Relaxed structures: SnSi2Ge3

In SnSi2Ge3, one Si atom in 8 (site 2 of 2) was replaced by Ga, In or Bi. All runs used one cell of 24 atoms, in which the atoms and the lattice relaxed.

Ga substituting for Si (site 2 of 2) in SnSi2Ge3 (P3m1), 1 in 8, relaxed in PBE (VASP):
{"group": "P3m1", "cell": {"a": 8.169, "c": 10.172}, "sites": [["Ga", "1a", 0, 0, 0.3253], ["Ge", "1a", 0, 0, 0.0822], ["Ge", "1b", "1/3", "2/3", 0.3958], ["Ge", "1c", "2/3", "1/3", 0.7771], ["Ge", "3d", 0.0011, 0.5005, 0.0862], ["Ge", "3d", 0.1672, 0.3344, 0.77], ["Ge", "3d", 0.334, 0.167, 0.3984], ["Si", "1c", "2/3", "1/3", 0.0126], ["Si", "3d", 0.1661, 0.3323, 0.0069], ["Si", "3d", 0.502, 0.004, 0.3269], ["Sn", "1b", "1/3", "2/3", 0.6584], ["Sn", "3d", 0.337, 0.1685, 0.6612]]}

In substituting for Si (site 2 of 2) in SnSi2Ge3 (P3m1), 1 in 8, relaxed in PBE (VASP):
{"group": "P3m1", "cell": {"a": 8.234, "c": 10.207}, "sites": [["Ge", "1a", 0, 0, 0.069], ["Ge", "1b", "1/3", "2/3", 0.3955], ["Ge", "1c", "2/3", "1/3", 0.7806], ["Ge", "3d", 0.0008, 0.5004, 0.0859], ["Ge", "3d", 0.1685, 0.337, 0.7669], ["Ge", "3d", 0.3476, 0.1738, 0.4041], ["In", "1a", 0, 0, 0.3257], ["Si", "1c", "2/3", "1/3", 0.0146], ["Si", "3d", 0.1671, 0.3342, 0.0037], ["Si", "3d", 0.5021, 0.0042, 0.3269], ["Sn", "1b", "1/3", "2/3", 0.6563], ["Sn", "3d", 0.3394, 0.1697, 0.6652]]}

Bi substituting for Si (site 2 of 2) in SnSi2Ge3 (P3m1), 1 in 8, relaxed in PBE (VASP):
{"group": "P3m1", "cell": {"a": 8.327, "c": 10.164}, "sites": [["Bi", "1a", 0, 0, 0.3293], ["Ge", "1a", 0, 0, 0.0577], ["Ge", "1b", "1/3", "2/3", 0.3969], ["Ge", "1c", "2/3", "1/3", 0.7786], ["Ge", "3d", 0.1685, 0.3371, 0.7645], ["Ge", "3d", 0.37, 0.185, 0.4089], ["Ge", "3d", 0.5001, 0.0001, 0.0823], ["Si", "1c", "2/3", "1/3", 0.0141], ["Si", "3d", 0.0012, 0.5006, 0.323], ["Si", "3d", 0.1687, 0.3374, 0.0032], ["Sn", "1b", "1/3", "2/3", 0.6602], ["Sn", "3d", 0.3386, 0.1693, 0.6725]]}
